Relaxed structures: ZnSiPAs

In ZnSiPAs, one Zn atom in 7 was replaced by Li, In or Bi. All runs used one cell of 28 atoms, in which the atoms and the lattice relaxed.

ZnSiPAs (R3m), relaxed in rev-vdW-DF2 (Quantum ESPRESSO):
{"group": "R3m", "cell": {"a": 3.883, "c": 18.988}, "sites": [["As", "3a", 0, 0, 0.5], ["P", "3a", 0, 0, 0.0013], ["Si", "3a", 0, 0, 0.6214], ["Zn", "3a", 0, 0, 0.1274]]}

Li substituting for Zn in ZnSiPAs (R3m), 1 in 7, relaxed in rev-vdW-DF2 (Quantum ESPRESSO):
{"group": "R3", "cell": {"a": 10.147, "c": 19.274}, "sites": [["As", "3a", 0, 0, 0.5019], ["As", "9b", 0.0414, 0.8221, 0.1711], ["As", "9b", 0.1417, 0.4224, 0.4984], ["Li", "3a", 0, 0, 0.1139], ["P", "3a", 0, 0, 0.9938], ["P", "9b", 0.0498, 0.8098, 0.6694], ["P", "9b", 0.1428, 0.4262, 0.0029], ["Si", "3a", 0, 0, 0.6226], ["Si", "9b", 0.0478, 0.8097, 0.2893], ["Si", "9b", 0.143, 0.4285, 0.6184], ["Zn", "9b", 0.0525, 0.8076, 0.7952], ["Zn", "9b", 0.1492, 0.4216, 0.1279]]}

In substituting for Zn in ZnSiPAs (R3m), 1 in 7, relaxed in rev-vdW-DF2 (Quantum ESPRESSO):
{"group": "R3", "cell": {"a": 10.4, "c": 19.01}, "sites": [["As", "3a", 0, 0, 0.5005], ["As", "9b", 0.0463, 0.2377, 0.1671], ["As", "9b", 0.1286, 0.7192, 0.4978], ["In", "3a", 0, 0, 0.8679], ["P", "3a", 0, 0, 0.0049], ["P", "9b", 0.0473, 0.2384, 0.6666], ["P", "9b", 0.1452, 0.7153, 0.999], ["Si", "3a", 0, 0, 0.3787], ["Si", "9b", 0.0482, 0.2413, 0.0457], ["Si", "9b", 0.1411, 0.7153, 0.3761], ["Zn", "9b", 0.0407, 0.2333, 0.5407], ["Zn", "9b", 0.1466, 0.7128, 0.873]]}

Bi substituting for Zn in ZnSiPAs (R3m), 1 in 7, relaxed in rev-vdW-DF2 (Quantum ESPRESSO):
{"group": "R3", "cell": {"a": 10.374, "c": 19.382}, "sites": [["As", "3a", 0, 0, 0.4978], ["As", "9b", 0.0506, 0.2453, 0.1687], ["As", "9b", 0.1223, 0.7167, 0.4908], ["Bi", "3a", 0, 0, 0.8752], ["P", "3a", 0, 0, 0.0274], ["P", "9b", 0.0509, 0.2411, 0.6656], ["P", "9b", 0.1465, 0.7175, 0.9971], ["Si", "3a", 0, 0, 0.3768], ["Si", "9b", 0.0495, 0.2425, 0.0491], ["Si", "9b", 0.1424, 0.7164, 0.3719], ["Zn", "9b", 0.0478, 0.2349, 0.5418], ["Zn", "9b", 0.1514, 0.7157, 0.8726]]}
